CuAuBr2 (P3m1)

This crystal was built from AgAuI2 (P3m1; itself made from AgI by substitution) by replacing I by Br, then replacing Ag by Cu.

PBE+D3(BJ): plane-wave DFT (VASP), gave the structure

Computing times, on virtual CPUs of a shared server
Method | k-points | One run
PBE+D3(BJ) (VASP) | 8×8×2 | 2.5 min on 1 CPU
One run is the wall time to compute the 8-atom cell from scratch, at fixed geometry with those k-points, plus any analysis of its bands, orbitals and charges, which differs between methods.

A machine-learned potential finds that this structure, once disturbed, distorts and gains at least 60 meV per atom. The formation energy's elemental references include the Br2 molecule.

data_CuAuBr2
_symmetry_space_group_name_H-M 'P3m1'
_symmetry_Int_Tables_number 156
_cell_length_a 3.848
_cell_length_b 3.848
_cell_length_c 14.306
_cell_angle_alpha 90
_cell_angle_beta 90
_cell_angle_gamma 120
loop_
_atom_site_label
_atom_site_fract_x
_atom_site_fract_y
_atom_site_fract_z
Cu1 0.3333 0.6667 0.9235
Cu2 0 0 0.8284
Br1 0 0 0.0023
Br2 0.6667 0.3333 0.2016
Br3 0.3333 0.6667 0.7493
Br4 0 0 0.5465
Au1 0 0 0.3161
Au2 0.6667 0.3333 0.4322

Property | PBE+D3(BJ)
Formation energy (eV/atom) | −0.149
Volume per atom (Å³) | 22.94

It has no band gap in PBE+D3(BJ).